Relaxed structures: SrF2

Superlattices of SrF2 and BaF2 were built with (001) interfaces. Each has n planes of Sr and then n of Ba, and n was varied. Each stands free: its atoms and lattice relaxed, so the two kinds of layer share one in-plane lattice. The two pure crystals are given unstrained, in the same structure.

BaSrF4 (P4/mmm), 1 + 1 superlattice, relaxed in r2SCAN (VASP):
{"group": "P4/mmm", "cell": {"a": 4.223, "c": 6.037}, "sites": [["Ba", "1a", 0, 0, 0], ["F", "4i", 0, 0.5, 0.2645], ["Sr", "1d", 0.5, 0.5, 0.5]]}

BaSrF4 (P4/mmm), 1 + 1 superlattice, relaxed in PBEsol (VASP):
{"group": "P4/mmm", "cell": {"a": 4.196, "c": 5.986}, "sites": [["Ba", "1a", 0, 0, 0], ["F", "4i", 0, 0.5, 0.2636], ["Sr", "1d", 0.5, 0.5, 0.5]]}

BaSrF4 (P4/mmm), 1 + 1 superlattice, relaxed in LDA (ABINIT):
{"group": "P4/mmm", "cell": {"a": 4.129, "c": 5.908}, "sites": [["Ba", "1a", 0, 0, 0], ["F", "4i", 0, 0.5, 0.2659], ["Sr", "1d", 0.5, 0.5, 0.5]]}

BaSrF4 (P4/nmm), 2 + 2 superlattice, relaxed in r2SCAN (VASP):
{"group": "P4/nmm", "origin": 2, "cell": {"a": 4.223, "c": 12.073}, "sites": [["Ba", "2c", 0.25, 0.25, 0.1326], ["F", "2a", 0.25, 0.75, 0], ["F", "2b", 0.25, 0.75, 0.5], ["F", "4f", 0.25, 0.75, 0.2649], ["Sr", "2c", 0.25, 0.25, 0.6172]]}

BaSrF4 (P4/nmm), 2 + 2 superlattice, relaxed in PBEsol (VASP):
{"group": "P4/nmm", "origin": 2, "cell": {"a": 4.196, "c": 11.973}, "sites": [["Ba", "2c", 0.25, 0.25, 0.1321], ["F", "2a", 0.25, 0.75, 0], ["F", "2b", 0.25, 0.75, 0.5], ["F", "4f", 0.25, 0.75, 0.2639], ["Sr", "2c", 0.25, 0.25, 0.6177]]}
